TiVZn6 (P4/mmm)

The starting structure is that of VZn3 (Pm-3m), with half of the V replaced by Ti in one ordered arrangement.

The geometry is from PBE (420 eV cutoff) under symmetry constraints. Values from the machine-learned potential PET-MAD-S 1.6 and r2SCAN follow a separate relaxation.

Computing times, on virtual CPUs of a shared Intel Xeon (Granite Rapids) server
Method | k-points | One run
PBE | 9×9×5 | 40 s on 1 CPU
r2SCAN | 9×9×5 | 48 s on 1 CPU
PET-MAD-S 1.6 | n/a | under 1 s on 1 CPU
One run is the wall time to compute the 8-atom cell from scratch, at fixed geometry with those k-points, plus any analysis of its bands, orbitals and charges, which differs between methods.

The density of states is a broadened average over interpolated bands, and can be 20% or more from the value at the Fermi level itself. The k-mesh alone can make changes of about 3% in the density of states, so its trend here is hardly resolved.

{"space_group": "P4/mmm (No. 123)", "abc_angstrom": [3.875, 3.875, 7.735], "angles": [90, 90, 90], "sites": [["Ti", "1a", 0, 0, 0], ["V", "1b", 0, 0, 0.5], ["Zn", "1c", 0.5, 0.5, 0], ["Zn", "4i", 0, 0.5, 0.2558], ["Zn", "1d", 0.5, 0.5, 0.5]]}

Formation energy (eV/atom): PBE gives −0.116, PET-MAD-S 1.6 gives −0.170, r2SCAN gives −0.145
Volume per atom (Å³): PBE gives 14.52, PET-MAD-S 1.6 gives 13.98, r2SCAN gives 14.03
Bulk modulus (GPa): PBE gives 108, PET-MAD-S 1.6 gives 107
Density of states at E_F (states/eV per atom): PBE gives 0.67, r2SCAN gives 0.60
Shear modulus (GPa): PBE gives 52, PET-MAD-S 1.6 gives 56
Highest phonon at Γ (cm⁻¹): PBE gives 259, PET-MAD-S 1.6 gives 277

It has no band gap in PBE, and the states at the Fermi level are mainly V d and Ti d.

At 0 K, PBE finds no imaginary vibration at the zone centre.